Crystal record: DyNiGe2 (Immm)

The starting structure is Materials Project mp-638084.

VASP relaxed the atoms and the lattice in PBE, with PBE PAW potentials (Ni_pv, Ge_d, Dy_3), a 520 eV cutoff, Gaussian smearing of 0.1 eV and 6×6×6 k-points along the computed cell's own vectors. The spins are collinear and spin–orbit coupling is left out, so no moment has an orbital part. An atom's moment is the part within a sphere round it, so the atoms' moments needn't add up to the cell's.

Computing times, on virtual CPUs of a shared Intel Xeon server
Method | k-points | Work | Runs | Total CPU time
PBE (VASP) | 6×6×6 | 1 cell of 16 atoms, relaxed | 4 | 6 h
A total includes any relaxation, mostly from another method's geometry, and further runs for band edges, spin states, other properties or references, whose cells and meshes can differ.

The 4f electrons of Dy are frozen in the core, as in Dy³⁺, so no computed moment includes theirs. By Hund's rules the free ion has 10 μB, from spin and orbit together, and a crystal's field can lower that. The PBE formation energy is against the pure elements, each relaxed by the same method, and has no fitted corrections. In a test on known compounds, such values lay typically 0.05 eV per atom from measured enthalpies, and over 0.18 in one case of ten. It doesn't show whether the crystal is stable against other compounds.

Net spin moment of the 16-atom cell, without the 4f electrons of Dy: PBE gives 0.00 μB
Formation energy: PBE gives −0.706 eV/atom
Volume: PBE gives 17.74 Å³ per atom

In PBE the state given has no atom with a moment of 0.1 μB or more, and no gap or one of under 0.1 eV. Its spins started with sizes of 1.5 μB on Ni. The crystal was first relaxed from a start with parallel spins, and two other patterns of signs were then tried at that geometry. Both ended with much the same moments as the first. An order that wasn't tried may lie lower. The relaxation kept the symmetry of the atoms and their starting spins. Any distortions of under 0.02 Å were then averaged out.

The crystal is orthorhombic (Immm). Its 16-atom cell in fractional coordinates:
a, b, c = 4.176, 8.52, 9.28 Å; α, β, γ = 117.32°, 103°, 90°
Ni 0.1482 0.3975 0.2964
Ni 0.8518 0.1011 0.7036
Ni 0.8518 0.6025 0.7036
Ni 0.1482 0.8989 0.2964
Ge 0.6952 0.8526 0.3903
Ge 0.0799 0.5799 0.1598
Ge 0.3048 0.1474 0.6097
Ge 0.3048 0.4622 0.6097
Ge 0.6952 0.5378 0.3903
Ge 0.923 0.923 0.846
Ge 0.9201 0.4201 0.8402
Ge 0.077 0.077 0.154
Dy 0.7045 0.2045 0.409
Dy 0.5 0.2393 0
Dy 0.5 0.7607 0
Dy 0.2955 0.7955 0.591

Spin moments in μB, without the 4f electrons of Dy, in the same order of atoms:
PBE: 0.00 0.00 0.00 0.00 0.00 0.00 0.00 0.00 0.00 0.00 0.00 0.00 0.00 0.00 0.00 0.00

The measured lattice constant a is 4.1784 Å at 293 K (Salvador et al., 2004), while PBE gives 4.176 Å. The measured lattice constant b is 8.8645 Å at 293 K (Salvador et al., 2004), while PBE gives 8.520 Å. The measured lattice constant c is 15.745 Å at 293 K (Salvador et al., 2004), while PBE gives 15.952 Å.